Relaxed structures: HfSnGeSiO8

In HfSnGeSiO8, every Ge atom was replaced by Ti or Zr. Each began in the structure of HfSnGeSiO8, and the atoms and the lattice relaxed within its symmetry.

HfSnGeSiO8 (Pmmm), unstable to distortion according to a learned potential, relaxed in PBEsol (GPAW):
{"group": "Pmmm", "cell": {"a": 3.001, "b": 6.512, "c": 6.564}, "sites": [["Ge", "1g", 0, 0.5, 0.5], ["Hf", "1d", 0.5, 0, 0.5], ["O", "2m", 0, 0.3254, 0], ["O", "2n", 0, 0.2117, 0.5], ["O", "2s", 0.5, 0, 0.1951], ["O", "2t", 0.5, 0.5, 0.2997], ["Si", "1f", 0.5, 0.5, 0], ["Sn", "1a", 0, 0, 0]]}

HfZrSnSiO8 (Pmmm), held on the lattice of HfSnGeSiO8, relaxed in PBEsol (GPAW):
{"group": "Pmmm", "cell": {"a": 3.001, "b": 6.512, "c": 6.564}, "sites": [["Hf", "1d", 0.5, 0, 0.5], ["O", "2m", 0, 0.3228, 0], ["O", "2n", 0, 0.1991, 0.5], ["O", "2s", 0.5, 0, 0.1958], ["O", "2t", 0.5, 0.5, 0.2784], ["Si", "1f", 0.5, 0.5, 0], ["Sn", "1a", 0, 0, 0], ["Zr", "1g", 0, 0.5, 0.5]]}
